Relaxed structures: Ba2MgWO6

One point defect at a time was put into Ba2MgWO6: O vacancy; Ba vacancy; Mg interstitial. The perfect cell has 30 atoms. Its lattice was held, and the atoms relaxed.

A neutral O vacancy in Ba2MgWO6 (Fm-3m), 30-atom cell, relaxed in PBEsol (VASP):
{"group": "Fmm2", "cell": {"a": 8.072, "b": 24.215, "c": 8.072}, "sites": [["Ba", "8b", 0.25, 0.25, 0.4167], ["Ba", "16e", 0.2498, 0.0845, 0.9139], ["Mg", "4a", 0, 0, 0.166], ["Mg", "8c", 0, 0.1672, 0.6673], ["O", "4a", 0, 0, 0.4203], ["O", "8c", 0, 0.0787, 0.6778], ["O", "8c", 0, 0.0864, 0.1645], ["O", "8c", 0, 0.166, 0.4073], ["O", "8c", 0, 0.1672, 0.9264], ["O", "8c", 0, 0.2464, 0.1678], ["O", "8d", 0.2387, 0, 0.6696], ["O", "16e", 0.2401, 0.1663, 0.1667], ["W", "4a", 0, 0, 0.6578], ["W", "8c", 0, 0.1666, 0.1662]]}

A neutral Ba vacancy in Ba2MgWO6 (Fm-3m), 30-atom cell, spin-polarized, relaxed in PBEsol (VASP):
{"group": "I-4m2", "cell": {"a": 5.707, "c": 24.215}, "sites": [["Ba", "2d", 0, 0.5, 0.75], ["Ba", "4f", 0, 0.5, 0.0865], ["Ba", "4f", 0, 0.5, 0.5827], ["Mg", "2a", 0, 0, 0], ["Mg", "4e", 0, 0, 0.3316], ["O", "4e", 0, 0, 0.0865], ["O", "4e", 0, 0, 0.2467], ["O", "4e", 0, 0, 0.4202], ["O", "8g", 0.2393, 0.2393, 0.5], ["O", "16j", 0.2338, 0.2429, 0.8354], ["W", "2b", 0, 0, 0.5], ["W", "4e", 0, 0, 0.1701]]}

A neutral Mg interstitial in Ba2MgWO6 (Fm-3m), 30-atom cell, spin-polarized, relaxed in PBEsol (VASP):
{"group": "Imm2", "cell": {"a": 5.707, "b": 24.215, "c": 5.707}, "sites": [["Ba", "4d", 0, 0.0835, 0.5007], ["Ba", "4d", 0, 0.2465, 0.5008], ["Ba", "4d", 0, 0.394, 0.501], ["Mg", "2a", 0, 0, 0.0005], ["Mg", "2b", 0, 0.5, 0.5002], ["Mg", "4d", 0, 0.3316, 0.0008], ["O", "4c", 0.239, 0.5, 0.7443], ["O", "4c", 0.2392, 0.5, 0.2564], ["O", "4d", 0, 0.089, 0.0007], ["O", "4d", 0, 0.2475, 0.0008], ["O", "4d", 0, 0.42, 0.0006], ["O", "8e", 0.2417, 0.1688, 0.2456], ["O", "8e", 0.2418, 0.1688, 0.756], ["W", "2b", 0, 0.5, 0.0003], ["W", "4d", 0, 0.1689, 0.0008]]}
